Relaxed structures: Nb4AsP3

In Nb4AsP3, one As atom in 4 was replaced by Si or Te. All runs used one cell of 32 atoms, in which the atoms and the lattice relaxed.

Nb4AsP3 (Pmm2), relaxed in PBE (GPAW):
{"group": "Pmm2", "cell": {"a": 3.364, "b": 3.383, "c": 11.518}, "sites": [["As", "1c", 0.5, 0, 0.5828], ["Nb", "1a", 0, 0, 0.2479], ["Nb", "1b", 0, 0.5, 0.4931], ["Nb", "1c", 0.5, 0, 0.0021], ["Nb", "1d", 0.5, 0.5, 0.7568], ["P", "1a", 0, 0, 0.8363], ["P", "1b", 0, 0.5, 0.0828], ["P", "1d", 0.5, 0.5, 0.3287]]}

Si substituting for As in Nb4AsP3 (Pmm2), 1 in 4, relaxed in PBE (GPAW):
{"group": "Fmm2", "cell": {"a": 6.772, "b": 13.446, "c": 22.98}, "sites": [["As", "4a", 0, 0, 0.5835], ["As", "8c", 0, 0.2496, 0.0836], ["Nb", "4a", 0, 0, 0.3742], ["Nb", "4a", 0, 0, 0.8743], ["Nb", "8b", 0.25, 0.25, 0.4969], ["Nb", "8c", 0, 0.1248, 0.7511], ["Nb", "8c", 0, 0.1252, 0.2511], ["Nb", "8c", 0, 0.25, 0.8743], ["Nb", "8d", 0.2489, 0, 0.9971], ["Nb", "16e", 0.2489, 0.1243, 0.1277], ["P", "8b", 0.25, 0.25, 0.2102], ["P", "8c", 0, 0.1245, 0.9576], ["P", "8c", 0, 0.1251, 0.4572], ["P", "8d", 0.2491, 0, 0.21], ["P", "16e", 0.25, 0.125, 0.8337], ["Si", "4a", 0, 0, 0.0831]]}

Te substituting for As in Nb4AsP3 (Pmm2), 1 in 4, relaxed in PBE (GPAW):
{"group": "Fmm2", "cell": {"a": 6.802, "b": 13.497, "c": 23.156}, "sites": [["As", "4a", 0, 0, 0.917], ["As", "8c", 0, 0.2473, 0.4163], ["Nb", "4a", 0, 0, 0.1265], ["Nb", "4a", 0, 0, 0.6264], ["Nb", "8b", 0.25, 0.25, 0.0038], ["Nb", "8c", 0, 0.1244, 0.2488], ["Nb", "8c", 0, 0.125, 0.7486], ["Nb", "8c", 0, 0.2499, 0.6266], ["Nb", "8d", 0.2437, 0, 0.0065], ["Nb", "16e", 0.2413, 0.1281, 0.8695], ["P", "8b", 0.25, 0.25, 0.2874], ["P", "8c", 0, 0.1253, 0.5444], ["P", "8c", 0, 0.1266, 0.0443], ["P", "8d", 0.2483, 0, 0.7888], ["P", "16e", 0.2497, 0.1249, 0.1665], ["Te", "4a", 0, 0, 0.4163]]}
